Hg7S2Te5 (Cm)

The starting structure is that of HgTe (F-43m), with 2/7 of the Te replaced by S in one ordered arrangement.

The geometry is from r2SCAN (VASP, 450 eV cutoff) under symmetry constraints. Values from LDA (VASP) and the machine-learned potential MACE-MPA-0+D3(BJ) follow a separate relaxation.

Computing times, on virtual CPUs of a shared server
Method | k-points | One run
r2SCAN (VASP) | 6×6×3 | not given
r2SCAN (GPAW) | 6×6×3 | 61 min on 8 CPUs
LDA (VASP) | 6×6×3 | not given
SCAN (VASP) | 6×6×3 | not given
HSE03 (VASP) | 3×3×2 | not given
MACE-MPA-0+D3(BJ) | n/a | under 1 s on 1 CPU
One run is the wall time to compute the 14-atom cell from scratch, at fixed geometry with those k-points, plus any analysis of its bands, orbitals and charges, which differs between methods.

The formation energy's elemental references include the S8 molecule.

The crystal is monoclinic (Cm). Its primitive cell in POSCAR format:
Hg7S2Te5
1.0
0 -4.5371 0
-9.7696 2.2686 -0.0186
4.0942 0 -10.2868
S Te Hg
2 5 7
Direct
0.2863 0.5726 0.6149
0.7146 0.4292 0.8771
0.5813 0.1627 0.4696
0.4188 0.8376 0.0395
0.1462 0.2924 0.1682
0.9984 0.9968 0.753
0.8518 0.7037 0.3282
0.9958 0.9917 0.0073
0.8478 0.6956 0.5824
0.7158 0.4316 0.1087
0.5769 0.1537 0.7228
0.4324 0.8648 0.3061
0.2762 0.5523 0.8423
0.1577 0.3154 0.43

Formation energy (eV/atom): r2SCAN gives −0.176, LDA gives −0.153, MACE-MPA-0+D3(BJ) gives −0.111
Volume per atom (Å³): r2SCAN gives 32.59, LDA gives 30.82, MACE-MPA-0+D3(BJ) gives 32.50
Bulk modulus (GPa): MACE-MPA-0+D3(BJ) gives 39

It has no band gap in r2SCAN. In GPAW, r2SCAN gives a formation energy of −0.219 eV/atom.

At 0 K, MACE-MPA-0+D3(BJ) finds no imaginary vibration in a supercell of 28 atoms.